Trigonal PdPtCl6 from first principles

This crystal was derived from PdPtF6 (R-3) by replacing F by Cl.

How was it computed?
We optimised the atoms and lattice with plane-wave r2SCAN, keeping the symmetry. For comparison we relaxed it with the hybrid HSE06 and PBEsol.

Computing times, on virtual CPUs of a shared AMD EPYC server
Method | k-points | One run
r2SCAN | 7×7×7 | 68 s on 1 CPU
PBEsol | 7×7×7 | 47 s on 1 CPU
r2SCAN+rVV10+SOC | 7×7×7 | 59 s on 2 CPUs
HSE06 | 6×6×6 | 53 s on 4 CPUs
PBEsol+DMFT (w2dynamics) | 8×8×8 | not given
One run is the wall time to compute the 8-atom cell from scratch, at fixed geometry with those k-points, plus any analysis of its bands, orbitals and charges, which differs between methods. DMFT's k-points and times are for primitive cells, which can have fewer atoms, and one run covers its bands and all the iterations of its loop.

HSE06 tends to make a metal's bands too wide and its moments too large, so a GGA is often nearer to measurement. The density of states is a broadened average over interpolated bands, and can be 20% or more from the value at the Fermi level itself.

Where are the atoms?
The crystal is trigonal (R-3). Its primitive cell in extended XYZ format, in Å:
8
Lattice="2.994 1.7286 5.5542 -2.994 1.7286 5.5542 0 -3.4572 5.5542" pbc="T T T"
Cl 1.938 -0.018 9.695
Cl -1.938 0.018 6.968
Cl -0.985 -1.669 9.695
Cl 0.985 1.669 6.968
Cl -0.953 1.687 9.695
Cl 0.953 -1.687 6.968
Pd 0 0 0
Pt 0 0 8.331

What is known of its stability?
At 0 K, r2SCAN finds no imaginary vibration at the zone centre, though HSE06 finds it unstable, with imaginary vibration at the zone centre (down to 346i cm⁻¹).

What does the calculation predict?
Property | Method and value
Formation energy (eV/atom) | r2SCAN gives −0.528, HSE06 gives −0.360, PBEsol gives −0.443
Volume per atom (Å³) | r2SCAN gives 21.56, HSE06 gives 21.94, PBEsol gives 20.66
Bulk modulus (GPa) | PBEsol gives 39
Density of states at E_F (states/eV per atom) | r2SCAN gives 0.88, HSE06 gives 0.65, PBEsol gives 0.86
Shear modulus (GPa) | PBEsol gives 8

It has no band gap in r2SCAN, and the states at the Fermi level are mainly Cl p and Pd d. It has none in HSE06 either. Dynamical mean-field theory (PBEsol+DMFT in w2dynamics; U = 5.2 eV and J = 0.7 eV on Pd d; a static U of 4 eV on Cl p) describes the paramagnet at 600 K. Such results depend on U and J, and some true Mott insulators stay metals. The paramagnet is a bad metal, in which d electrons of Pd scatter too strongly to form quasiparticles, so it has no mass enhancement. It has unscreened d moments of up to 1.1 μB.